Relaxed structures: VCo3

In VCo3, one Co atom in 24 was replaced by Cd or Pb. All runs used one cell of 32 atoms, in which the atoms and the lattice relaxed.

Cd substituting for Co in VCo3 (Pm-3m), 1 in 24, relaxed in r2SCAN:
{"group": "P4/mmm", "cell": {"a": 7.047, "c": 6.95}, "sites": [["Cd", "1a", 0, 0, 0], ["Co", "1b", 0, 0, 0.5], ["Co", "1c", 0.5, 0.5, 0], ["Co", "1d", 0.5, 0.5, 0.5], ["Co", "2e", 0, 0.5, 0.5], ["Co", "2f", 0, 0.5, 0], ["Co", "8s", 0, 0.2575, 0.2578], ["Co", "8t", 0.2514, 0.5, 0.2513], ["V", "4j", 0.2638, 0.2638, 0], ["V", "4k", 0.2487, 0.2487, 0.5]]}

Cd substituting for Co in VCo3 (Pm-3m), 1 in 24, relaxed in PBEsol:
{"group": "P4/mmm", "cell": {"a": 7.02, "c": 6.938}, "sites": [["Cd", "1a", 0, 0, 0], ["Co", "1b", 0, 0, 0.5], ["Co", "1c", 0.5, 0.5, 0], ["Co", "1d", 0.5, 0.5, 0.5], ["Co", "2e", 0, 0.5, 0.5], ["Co", "2f", 0, 0.5, 0], ["Co", "8s", 0, 0.2573, 0.2576], ["Co", "8t", 0.2512, 0.5, 0.2511], ["V", "4j", 0.2637, 0.2637, 0], ["V", "4k", 0.2486, 0.2486, 0.5]]}

Cd substituting for Co in VCo3 (Pm-3m), 1 in 24, relaxed in r2SCAN+SOC:
{"group": "P4/mmm", "cell": {"a": 7.045, "c": 6.951}, "sites": [["Cd", "1a", 0, 0, 0], ["Co", "1b", 0, 0, 0.5], ["Co", "1c", 0.5, 0.5, 0], ["Co", "1d", 0.5, 0.5, 0.5], ["Co", "2e", 0, 0.5, 0.5], ["Co", "2f", 0, 0.5, 0], ["Co", "8s", 0, 0.2573, 0.2577], ["Co", "8t", 0.2513, 0.5, 0.2513], ["V", "4j", 0.2638, 0.2638, 0], ["V", "4k", 0.2487, 0.2487, 0.5]]}

Cd substituting for Co in VCo3 (Pm-3m), 1 in 24, relaxed in HSE06:
{"group": "P4/mmm", "cell": {"a": 7.011, "c": 6.922}, "sites": [["Cd", "1a", 0, 0, 0], ["Co", "1b", 0, 0, 0.5], ["Co", "1c", 0.5, 0.5, 0], ["Co", "1d", 0.5, 0.5, 0.5], ["Co", "2e", 0, 0.5, 0.5], ["Co", "2f", 0, 0.5, 0], ["Co", "8s", 0, 0.2577, 0.2587], ["Co", "8t", 0.2515, 0.5, 0.2511], ["V", "4j", 0.2643, 0.2643, 0], ["V", "4k", 0.2484, 0.2484, 0.5]]}

Cd substituting for Co in VCo3 (Pm-3m), 1 in 24, relaxed in HSEsol:
{"group": "P4/mmm", "cell": {"a": 6.949, "c": 6.857}, "sites": [["Cd", "1a", 0, 0, 0], ["Co", "1b", 0, 0, 0.5], ["Co", "1c", 0.5, 0.5, 0], ["Co", "1d", 0.5, 0.5, 0.5], ["Co", "2e", 0, 0.5, 0.5], ["Co", "2f", 0, 0.5, 0], ["Co", "8s", 0, 0.2575, 0.2587], ["Co", "8t", 0.2516, 0.5, 0.2511], ["V", "4j", 0.2642, 0.2642, 0], ["V", "4k", 0.2484, 0.2484, 0.5]]}

Pb substituting for Co in VCo3 (Pm-3m), 1 in 24, relaxed in r2SCAN:
{"group": "P4/mmm", "cell": {"a": 7.078, "c": 6.965}, "sites": [["Co", "1b", 0, 0, 0.5], ["Co", "1c", 0.5, 0.5, 0], ["Co", "1d", 0.5, 0.5, 0.5], ["Co", "2e", 0, 0.5, 0.5], ["Co", "2f", 0, 0.5, 0], ["Co", "8s", 0, 0.26, 0.2597], ["Co", "8t", 0.2514, 0.5, 0.2516], ["Pb", "1a", 0, 0, 0], ["V", "4j", 0.2681, 0.2681, 0], ["V", "4k", 0.2488, 0.2488, 0.5]]}

Pb substituting for Co in VCo3 (Pm-3m), 1 in 24, relaxed in PBEsol:
{"group": "P4/mmm", "cell": {"a": 7.053, "c": 6.951}, "sites": [["Co", "1b", 0, 0, 0.5], ["Co", "1c", 0.5, 0.5, 0], ["Co", "1d", 0.5, 0.5, 0.5], ["Co", "2e", 0, 0.5, 0.5], ["Co", "2f", 0, 0.5, 0], ["Co", "8s", 0, 0.2601, 0.2594], ["Co", "8t", 0.2513, 0.5, 0.2514], ["Pb", "1a", 0, 0, 0], ["V", "4j", 0.268, 0.268, 0], ["V", "4k", 0.2485, 0.2485, 0.5]]}

Pb substituting for Co in VCo3 (Pm-3m), 1 in 24, relaxed in r2SCAN+SOC:
{"group": "P4/mmm", "cell": {"a": 7.075, "c": 6.967}, "sites": [["Co", "1b", 0, 0, 0.5], ["Co", "1c", 0.5, 0.5, 0], ["Co", "1d", 0.5, 0.5, 0.5], ["Co", "2e", 0, 0.5, 0.5], ["Co", "2f", 0, 0.5, 0], ["Co", "8s", 0, 0.2597, 0.2596], ["Co", "8t", 0.2514, 0.5, 0.2517], ["Pb", "1a", 0, 0, 0], ["V", "4j", 0.268, 0.268, 0], ["V", "4k", 0.2488, 0.2488, 0.5]]}

Pb substituting for Co in VCo3 (Pm-3m), 1 in 24, relaxed in HSE06:
{"group": "P4/mmm", "cell": {"a": 7.042, "c": 6.925}, "sites": [["Co", "1b", 0, 0, 0.5], ["Co", "1c", 0.5, 0.5, 0], ["Co", "1d", 0.5, 0.5, 0.5], ["Co", "2e", 0, 0.5, 0.5], ["Co", "2f", 0, 0.5, 0], ["Co", "8s", 0, 0.2595, 0.2596], ["Co", "8t", 0.2515, 0.5, 0.2518], ["Pb", "1a", 0, 0, 0], ["V", "4j", 0.2689, 0.2689, 0], ["V", "4k", 0.2482, 0.2482, 0.5]]}

Pb substituting for Co in VCo3 (Pm-3m), 1 in 24, relaxed in HSEsol:
{"group": "P4/mmm", "cell": {"a": 6.977, "c": 6.868}, "sites": [["Co", "1b", 0, 0, 0.5], ["Co", "1c", 0.5, 0.5, 0], ["Co", "1d", 0.5, 0.5, 0.5], ["Co", "2e", 0, 0.5, 0.5], ["Co", "2f", 0, 0.5, 0], ["Co", "8s", 0, 0.2594, 0.2596], ["Co", "8t", 0.2514, 0.5, 0.2517], ["Pb", "1a", 0, 0, 0], ["V", "4j", 0.2689, 0.2689, 0], ["V", "4k", 0.2483, 0.2483, 0.5]]}
